Trigonal Cu3CoPt from first principles

Cu3CoPt was modelled from Ru3CoAg (P3m1; itself made from Pt2Al3 by substitution) by replacing Ag by Pt, then replacing Ru by Cu.

Method
VASP relaxed the cell in PBEsol, with PBE PAW potentials (Co, Cu, Pt), a 500 eV cutoff, Gaussian smearing of 0.1 eV. That geometry also served for LAK (VASP). A copy was also relaxed with the machine-learned potential PET-OMat-S.

Computing times, on virtual CPUs of a shared server
Method | k-points | One run
PBEsol (VASP) | 10×10×7 | 3.8 min on 1 CPU
LAK (VASP) | 10×10×7 | 7 min on 6 CPUs
PET-OMat-S | n/a | under 1 s on 1 CPU
One run is the wall time to compute the 5-atom cell from scratch, at fixed geometry with those k-points, plus any analysis of its bands, orbitals and charges, which differs between methods.

A machine-learned potential finds that this structure, once disturbed, distorts and gains at least 219 meV per atom. The density of states is a broadened average over interpolated bands, and can be 20% or more from the value at the Fermi level itself. The spins were started parallel, and another order may lie lower.

Properties
Property | PBEsol | PET-OMat-S | LAK
Formation energy (eV/atom) | 0.265 | 0.220 | n/a
Spin moment per atom (μB) | 0.38 | n/a | 0.45
Volume per atom (Å³) | 13.23 | 13.81 | n/a
Density of states at E_F (states/eV per atom) | 1.01 | n/a | 0.32

It has no band gap in PBEsol.

Stability
At 0 K, PET-OMat-S finds almost no stiffness against one strain. In PBEsol it is unstable against its elements.

Structure
Trigonal, P3m1 (No. 156), with a = 3.930 Å, c = 4.945 Å
Co 1b (1/3, 2/3, 0.040)
Cu 1a (0, 0, 0.201), 1b (1/3, 2/3, 0.550), 1c (2/3, 1/3, 0.356)
Pt 1c (2/3, 1/3, 0.853)